Relaxed structures: TiSi

Films of TiSi with (100) faces were cut to different thicknesses. Each has the bulk's composition, and bare surfaces. The in-plane lattice was held at the bulk's, and all atoms relaxed.

The (100) surface of TiSi (Cmmm), 3.6 Å film, relaxed in LDA (VASP):
4
Lattice="4.0871 0 0 0 3.7663 0 0 0 14.7932" pbc="T T F"
Ti 1.836 0 6.402
Si 3.88 1.883 6.537
Si 1.836 1.883 8.256
Ti 3.88 0 8.391

The (100) surface of TiSi (Cmmm), 5.4 Å film, relaxed in LDA (VASP):
6
Lattice="4.0871 0 0 0 3.7663 0 0 0 16.5865" pbc="T T F"
Ti 1.836 0 6.495
Si 3.88 1.883 6.464
Ti 3.88 0 8.293
Si 1.836 1.883 8.293
Ti 1.836 0 10.091
Si 3.88 1.883 10.122

The (100) surface of TiSi (Cmmm), 7.2 Å film, relaxed in LDA (VASP):
8
Lattice="4.0871 0 0 0 3.7663 0 0 0 18.3797" pbc="T T F"
Ti 1.836 0 6.482
Si 3.88 1.883 6.48
Si 1.836 1.883 8.223
Ti 3.88 0 8.352
Ti 1.836 0 10.028
Si 3.88 1.883 10.157
Ti 3.88 0 11.897
Si 1.836 1.883 11.9

The (100) surface of TiSi (Cmmm), 9.0 Å film, relaxed in LDA (VASP):
10
Lattice="4.0871 0 0 0 3.7663 0 0 0 20.1729" pbc="T T F"
Ti 1.836 0 6.464
Si 3.88 1.883 6.462
Si 1.836 1.883 8.226
Ti 3.88 0 8.337
Ti 1.836 0 10.086
Si 3.88 1.883 10.086
Ti 3.88 0 11.836
Si 1.836 1.883 11.947
Ti 1.836 0 13.709
Si 3.88 1.883 13.711
